Crystal record: Sc2Y2AlN5 (I4mm)

This crystal was modelled from Sc2In2AlN5 (I4mm; itself made from ScN by substitution) by replacing In by Y.

We optimised the atoms and lattice with plane-wave PBE in VASP, keeping the symmetry. We then ran SCAN (VASP) on the result. For comparison we relaxed it with the machine-learned potential PET-OMat-S.

Computing times, on virtual CPUs of a shared server
Method | k-points | One run
PBE (VASP) | 8×8×8 | 3.9 min on 1 CPU
SCAN (VASP) | 8×8×8 | 4.5 min on 4 CPUs
PET-OMat-S | n/a | under 1 s on 1 CPU
One run is the wall time to compute the 10-atom cell from scratch, at fixed geometry with those k-points, plus any analysis of its bands, orbitals and charges, which differs between methods.

A machine-learned potential finds that this structure, once disturbed, distorts and gains at least 31 meV per atom.

Band gap (eV): PBE gives 0.12, SCAN gives 0.48
Formation energy (eV/atom): PBE gives −1.533, PET-OMat-S gives −1.590
Volume per atom (Å³): PBE gives 12.51, PET-OMat-S gives 12.51

The PBE gap is so narrow that the bands may be crossed or inverted.

At 0 K, PET-OMat-S finds it unstable, with imaginary vibration at the zone centre (down to 257i cm⁻¹).

data_Sc2Y2AlN5
_symmetry_space_group_name_H-M 'I4mm'
_symmetry_Int_Tables_number 107
_cell_length_a 3.311
_cell_length_b 3.311
_cell_length_c 22.831
_cell_angle_alpha 90
_cell_angle_beta 90
_cell_angle_gamma 90
loop_
_atom_site_label
_atom_site_fract_x
_atom_site_fract_y
_atom_site_fract_z
N1 0 0 0.1059
N2 0 0 0.6943
N3 0 0 0.2934
N4 0 0 0.8965
N5 0 0 0.5142
Al1 0 0 0.6048
Sc1 0 0 0.1954
Sc2 0 0 0.7914
Y1 0 0 0.0082
Y2 0 0 0.3956

Y has 6 N at 2.23 to 2.71 Å; Sc has 6 N at 2.04 to 2.40 Å; Al has 6 N at 2.04 to 2.34 Å.